Relaxed structures: Sn3GeO8

A uniaxial stress strained Sn3GeO8 along [010]. Positive strain is tensile. Indices refer to the conventional cell of the ordered crystal (P2). The atoms and the rest of the lattice relaxed, so that the only stress is the imposed one.

Sn3GeO8 (P2), relaxed in rSCAN (VASP):
{"group": "P2", "cell": {"a": 4.632, "b": 5.632, "c": 5.12, "beta": 91.19}, "sites": [["Ge", "1d", 0.5, 0.34, 0.5], ["O", "2e", 0.2238, 0.8924, 0.8358], ["O", "2e", 0.2478, 0.1191, 0.3388], ["O", "2e", 0.2736, 0.5963, 0.334], ["O", "2e", 0.2771, 0.3881, 0.8079], ["Sn", "1a", 0, 0.1745, 0], ["Sn", "1b", 0, 0.8354, 0.5], ["Sn", "1c", 0.5, 0.6586, 0]]}

Sn3GeO8 (P2), relaxed in PBE (SIESTA):
{"group": "P2", "cell": {"a": 4.765, "b": 5.748, "c": 5.23, "beta": 91.55}, "sites": [["Ge", "1d", 0.5, 0.3341, 0.5], ["O", "2e", 0.2252, 0.8992, 0.8333], ["O", "2e", 0.2521, 0.1126, 0.3352], ["O", "2e", 0.2706, 0.5891, 0.3285], ["O", "2e", 0.274, 0.3952, 0.8019], ["Sn", "1a", 0, 0.1822, 0], ["Sn", "1b", 0, 0.8281, 0.5], ["Sn", "1c", 0.5, 0.6634, 0]]}

Sn3GeO8 (P2), -1% uniaxial strain along [010], relaxed in PBEsol (VASP):
{"group": "P2", "cell": {"a": 4.673, "b": 5.596, "c": 5.147, "beta": 91.39}, "sites": [["Ge", "1d", 0.5, 0.3379, 0.5], ["O", "2e", 0.2234, 0.8948, 0.8352], ["O", "2e", 0.2497, 0.1168, 0.338], ["O", "2e", 0.2736, 0.5937, 0.3323], ["O", "2e", 0.2767, 0.3901, 0.805], ["Sn", "1a", 0, 0.1782, 0], ["Sn", "1b", 0, 0.8325, 0.5], ["Sn", "1c", 0.5, 0.6608, 0]]}

Sn3GeO8 (P2), -1% uniaxial strain along [010], relaxed in rSCAN (VASP):
{"group": "P2", "cell": {"a": 4.657, "b": 5.572, "c": 5.127, "beta": 91.27}, "sites": [["Ge", "1d", 0.5, 0.3391, 0.5], ["O", "2e", 0.2228, 0.8929, 0.8355], ["O", "2e", 0.248, 0.1178, 0.3383], ["O", "2e", 0.2743, 0.5958, 0.3333], ["O", "2e", 0.2772, 0.3887, 0.8071], ["Sn", "1a", 0, 0.1762, 0], ["Sn", "1b", 0, 0.834, 0.5], ["Sn", "1c", 0.5, 0.6602, 0]]}

Sn3GeO8 (P2), -1% uniaxial strain along [010], relaxed in PBE (SIESTA):
{"group": "P2", "cell": {"a": 4.788, "b": 5.691, "c": 5.236, "beta": 91.65}, "sites": [["Ge", "1d", 0.5, 0.3329, 0.5], ["O", "2e", 0.2243, 0.9, 0.8328], ["O", "2e", 0.2526, 0.111, 0.3345], ["O", "2e", 0.2712, 0.5883, 0.3275], ["O", "2e", 0.2737, 0.3963, 0.801], ["Sn", "1a", 0, 0.1841, 0], ["Sn", "1b", 0, 0.8264, 0.5], ["Sn", "1c", 0.5, 0.6652, 0]]}

Sn3GeO8 (P2), +1% uniaxial strain along [010], relaxed in PBEsol (VASP):
{"group": "P2", "cell": {"a": 4.627, "b": 5.709, "c": 5.133, "beta": 91.23}, "sites": [["Ge", "1d", 0.5, 0.3396, 0.5], ["O", "2e", 0.2254, 0.8936, 0.8358], ["O", "2e", 0.2491, 0.1193, 0.3391], ["O", "2e", 0.2722, 0.5947, 0.3336], ["O", "2e", 0.2768, 0.3887, 0.8063], ["Sn", "1a", 0, 0.1749, 0], ["Sn", "1b", 0, 0.8351, 0.5], ["Sn", "1c", 0.5, 0.6578, 0]]}

Sn3GeO8 (P2), +1% uniaxial strain along [010], relaxed in rSCAN (VASP):
{"group": "P2", "cell": {"a": 4.611, "b": 5.685, "c": 5.114, "beta": 91.12}, "sites": [["Ge", "1d", 0.5, 0.3408, 0.5], ["O", "2e", 0.2247, 0.8919, 0.8361], ["O", "2e", 0.2476, 0.1201, 0.3393], ["O", "2e", 0.273, 0.5967, 0.3345], ["O", "2e", 0.2771, 0.3875, 0.8084], ["Sn", "1a", 0, 0.1731, 0], ["Sn", "1b", 0, 0.8365, 0.5], ["Sn", "1c", 0.5, 0.6572, 0]]}

Sn3GeO8 (P2), +1% uniaxial strain along [010], relaxed in PBE (SIESTA):
{"group": "P2", "cell": {"a": 4.742, "b": 5.806, "c": 5.224, "beta": 91.47}, "sites": [["Ge", "1d", 0.5, 0.3351, 0.5], ["O", "2e", 0.2262, 0.8983, 0.8336], ["O", "2e", 0.2517, 0.1141, 0.3358], ["O", "2e", 0.27, 0.5899, 0.3292], ["O", "2e", 0.274, 0.3944, 0.8026], ["Sn", "1a", 0, 0.1805, 0], ["Sn", "1b", 0, 0.8295, 0.5], ["Sn", "1c", 0.5, 0.6617, 0]]}

Sn3GeO8 (P2), +2% uniaxial strain along [010], relaxed in PBEsol (VASP):
{"group": "P2", "cell": {"a": 4.605, "b": 5.766, "c": 5.126, "beta": 91.15}, "sites": [["Ge", "1d", 0.5, 0.3402, 0.5], ["O", "2e", 0.2263, 0.8931, 0.8361], ["O", "2e", 0.2489, 0.1204, 0.3395], ["O", "2e", 0.2715, 0.5952, 0.3342], ["O", "2e", 0.2768, 0.3881, 0.8069], ["Sn", "1a", 0, 0.1735, 0], ["Sn", "1b", 0, 0.8362, 0.5], ["Sn", "1c", 0.5, 0.6564, 0]]}

Sn3GeO8 (P2), +2% uniaxial strain along [010], relaxed in rSCAN (VASP):
{"group": "P2", "cell": {"a": 4.588, "b": 5.741, "c": 5.107, "beta": 91.05}, "sites": [["Ge", "1d", 0.5, 0.3414, 0.5], ["O", "2e", 0.2256, 0.8914, 0.8364], ["O", "2e", 0.2474, 0.1211, 0.3397], ["O", "2e", 0.2723, 0.5972, 0.3351], ["O", "2e", 0.277, 0.387, 0.809], ["Sn", "1a", 0, 0.1717, 0], ["Sn", "1b", 0, 0.8376, 0.5], ["Sn", "1c", 0.5, 0.6559, 0]]}

Sn3GeO8 (P2), +2% uniaxial strain along [010], relaxed in PBE (SIESTA):
{"group": "P2", "cell": {"a": 4.717, "b": 5.863, "c": 5.219, "beta": 91.38}, "sites": [["Ge", "1d", 0.5, 0.3362, 0.5], ["O", "2e", 0.2271, 0.8974, 0.8341], ["O", "2e", 0.2513, 0.1156, 0.3365], ["O", "2e", 0.2694, 0.5907, 0.3301], ["O", "2e", 0.2743, 0.3933, 0.8035], ["Sn", "1a", 0, 0.1785, 0], ["Sn", "1b", 0, 0.831, 0.5], ["Sn", "1c", 0.5, 0.66, 0]]}

Sn3GeO8 (P2), +2% uniaxial strain along [010], other dimensions held, relaxed in PBEsol (VASP):
{"group": "P2", "cell": {"a": 4.65, "b": 5.766, "c": 5.14, "beta": 91.31}, "sites": [["Ge", "1d", 0.5, 0.34, 0.5], ["O", "2e", 0.2249, 0.8927, 0.8363], ["O", "2e", 0.2481, 0.1206, 0.3395], ["O", "2e", 0.2728, 0.5957, 0.3339], ["O", "2e", 0.2779, 0.3878, 0.8069], ["Sn", "1a", 0, 0.1742, 0], ["Sn", "1b", 0, 0.8353, 0.5], ["Sn", "1c", 0.5, 0.6569, 0]]}

Sn3GeO8 (P2), +2% uniaxial strain along [010], other dimensions held, relaxed in rSCAN (VASP):
{"group": "P2", "cell": {"a": 4.635, "b": 5.741, "c": 5.121, "beta": 91.19}, "sites": [["Ge", "1d", 0.5, 0.3412, 0.5], ["O", "2e", 0.2241, 0.891, 0.8366], ["O", "2e", 0.2464, 0.1214, 0.3398], ["O", "2e", 0.2737, 0.5978, 0.3349], ["O", "2e", 0.2783, 0.3865, 0.8091], ["Sn", "1a", 0, 0.1723, 0], ["Sn", "1b", 0, 0.8368, 0.5], ["Sn", "1c", 0.5, 0.6563, 0]]}

Sn3GeO8 (P2), +2% uniaxial strain along [010], other dimensions held, relaxed in PBE (SIESTA):
{"group": "P2", "cell": {"a": 4.764, "b": 5.863, "c": 5.23, "beta": 91.56}, "sites": [["Ge", "1d", 0.5, 0.336, 0.5], ["O", "2e", 0.2256, 0.8971, 0.8343], ["O", "2e", 0.2505, 0.1157, 0.3365], ["O", "2e", 0.2706, 0.5911, 0.3297], ["O", "2e", 0.2753, 0.3931, 0.8035], ["Sn", "1a", 0, 0.1794, 0], ["Sn", "1b", 0, 0.8299, 0.5], ["Sn", "1c", 0.5, 0.6606, 0]]}
